Relaxed structures: NbW4Mo

In NbW4Mo, a fraction x of the Nb atoms was replaced by Ta. Every composition used one cell of 12 atoms with 2 of these sites, and the atoms and the lattice relaxed.

NbW4Mo (Amm2), relaxed in HSE12s+SOC:
{"group": "Amm2", "cell": {"a": 4.502, "b": 3.169, "c": 13.464}, "sites": [["Mo", "2b", 0.5, 0, 0.1643], ["Nb", "2b", 0.5, 0, 0.8325], ["W", "2a", 0, 0, 0], ["W", "2a", 0, 0, 0.3335], ["W", "2a", 0, 0, 0.6664], ["W", "2b", 0.5, 0, 0.503]]}

TaNbW8Mo2 (Cm), relaxed in PBEsol (doubtful: it relaxed to a cell whose proportions differ from the given one's by over 8%):
{"group": "Cm", "cell": {"a": 6.327, "b": 8.989, "c": 6.885, "beta": 103.3}, "sites": [["Mo", "2a", 0.3321, 0, 0.329], ["Mo", "2a", 0.3325, 0.5, 0.3292], ["Nb", "2a", 0.1664, 0, 0.6657], ["Ta", "2a", 0.1664, 0.5, 0.6656], ["W", "2a", 0.001, 0.5, 0.0051], ["W", "2a", 0.0014, 0, 0.0052], ["W", "4b", 0.0832, 0.2505, 0.333], ["W", "4b", 0.2501, 0.2504, 0.0005], ["W", "4b", 0.4167, 0.25, 0.6667]]}

TaNbW8Mo2 (Cm), relaxed in HSE06:
{"group": "Cm", "cell": {"a": 6.345, "b": 9.016, "c": 6.907, "beta": 103.25}, "sites": [["Mo", "2a", 0.3318, 0, 0.3283], ["Mo", "2a", 0.3324, 0.5, 0.3285], ["Nb", "2a", 0.1663, 0, 0.6653], ["Ta", "2a", 0.1663, 0.5, 0.6652], ["W", "2a", 0.0013, 0.5, 0.0061], ["W", "2a", 0.0018, 0, 0.0063], ["W", "4b", 0.0833, 0.2507, 0.3332], ["W", "4b", 0.25, 0.2506, 0.0001], ["W", "4b", 0.4167, 0.25, 0.6668]]}

TaNbW8Mo2 (Cm), relaxed in HSE12s+SOC:
{"group": "Cm", "cell": {"a": 6.34, "b": 9.005, "c": 6.917, "beta": 103.22}, "sites": [["Mo", "2a", 0.3318, 0, 0.3283], ["Mo", "2a", 0.3324, 0.5, 0.3285], ["Nb", "2a", 0.1663, 0, 0.6651], ["Ta", "2a", 0.1662, 0.5, 0.6649], ["W", "2a", 0.0014, 0.5, 0.0063], ["W", "2a", 0.0019, 0, 0.0065], ["W", "4b", 0.0834, 0.2507, 0.3334], ["W", "4b", 0.2499, 0.2506, 0.9998], ["W", "4b", 0.4168, 0.25, 0.667]]}

TaW4Mo (Pm), relaxed in r2SCAN:
{"group": "Pm", "cell": {"a": 3.181, "b": 4.518, "c": 6.921, "beta": 103.27}, "sites": [["Mo", "1b", 0.8357, 0.5, 0.6715], ["Ta", "1b", 0.1671, 0.5, 0.3342], ["W", "1a", 0.0001, 0, 0], ["W", "1a", 0.3333, 0, 0.6666], ["W", "1a", 0.6666, 0, 0.3332], ["W", "1b", 0.4973, 0.5, 0.9944]]}

TaW4Mo (started in Pm), relaxed in PBEsol (doubtful: it relaxed to a cell whose proportions differ from the given one's by over 8%):
{"group": "Amm2", "cell": {"a": 4.495, "b": 3.164, "c": 13.401}, "sites": [["Mo", "2b", 0.5, 0, 0.1645], ["Ta", "2b", 0.5, 0, 0.8328], ["W", "2a", 0, 0, 0.0001], ["W", "2a", 0, 0, 0.3334], ["W", "2a", 0, 0, 0.6666], ["W", "2b", 0.5, 0, 0.5027]]}

TaW4Mo (Pm), relaxed in HSE12s+SOC:
{"group": "Pm", "cell": {"a": 3.171, "b": 4.504, "c": 6.919, "beta": 103.21}, "sites": [["Mo", "1b", 0.836, 0.5, 0.6719], ["Ta", "1b", 0.1675, 0.5, 0.335], ["W", "1a", 0.0004, 0, 0.0006], ["W", "1a", 0.3331, 0, 0.6662], ["W", "1a", 0.6664, 0, 0.3329], ["W", "1b", 0.4966, 0.5, 0.9933]]}
